Relaxed structures: CuGaS2

Biaxial strain was applied to CuGaS2 in the (10-10) plane. Positive strain is tensile. The atoms and the rest of the lattice relaxed, so that the only stress is the imposed one.

CuGaS2 (P3m1), relaxed in PBE:
{"group": "P3m1", "cell": {"a": 3.8, "c": 6.228}, "sites": [["Cu", "1b", "1/3", "2/3", 0.9836], ["Ga", "1c", "2/3", "1/3", 0.5245], ["S", "1b", "1/3", "2/3", 0.3597], ["S", "1c", "2/3", "1/3", 0.8822]]}

CuGaS2 (P3m1), -2% biaxial strain in the (10-10) plane, relaxed in PBE:
{"group": "Cm", "cell": {"a": 6.705, "b": 3.724, "c": 6.104, "beta": 90.11}, "sites": [["Cu", "2a", 0.3337, 0, 0.0183], ["Ga", "2a", 0.1682, 0.5, 0.4771], ["S", "2a", 0.1605, 0.5, 0.1146], ["S", "2a", 0.3375, 0, 0.64]]}

CuGaS2 (P3m1), -1% biaxial strain in the (10-10) plane, relaxed in PBE:
{"group": "Cm", "cell": {"a": 6.641, "b": 3.762, "c": 6.166, "beta": 90.05}, "sites": [["Cu", "2a", 0.3337, 0, 0.0172], ["Ga", "2a", 0.1673, 0.5, 0.4763], ["S", "2a", 0.1637, 0.5, 0.1162], ["S", "2a", 0.3353, 0, 0.6403]]}

CuGaS2 (P3m1), +1% biaxial strain in the (10-10) plane, relaxed in PBE:
{"group": "Cm", "cell": {"a": 6.526, "b": 3.838, "c": 6.29, "beta": 90.08}, "sites": [["Cu", "2a", 0.1672, 0.5, 0.0161], ["Ga", "2a", 0.3337, 0, 0.4747], ["S", "2a", 0.1684, 0.5, 0.64], ["S", "2a", 0.3307, 0, 0.1192]]}

CuGaS2 (P3m1), +2% biaxial strain in the (10-10) plane, relaxed in PBE:
{"group": "Cm", "cell": {"a": 6.475, "b": 3.876, "c": 6.353, "beta": 90.18}, "sites": [["Cu", "2a", 0.1679, 0.5, 0.0166], ["Ga", "2a", 0.3338, 0, 0.4738], ["S", "2a", 0.1698, 0.5, 0.6393], ["S", "2a", 0.3284, 0, 0.1203]]}

CuGaS2 (P3m1), +2% biaxial strain in the (10-10) plane, other dimensions held, relaxed in PBE:
{"group": "Cm", "cell": {"a": 6.582, "b": 3.876, "c": 6.353, "beta": 90.0}, "sites": [["Cu", "2a", 0.1674, 0.5, 0.9809], ["Ga", "2a", 0.3338, 0, 0.5261], ["S", "2a", 0.1681, 0.5, 0.3622], ["S", "2a", 0.3307, 0, 0.8808]]}
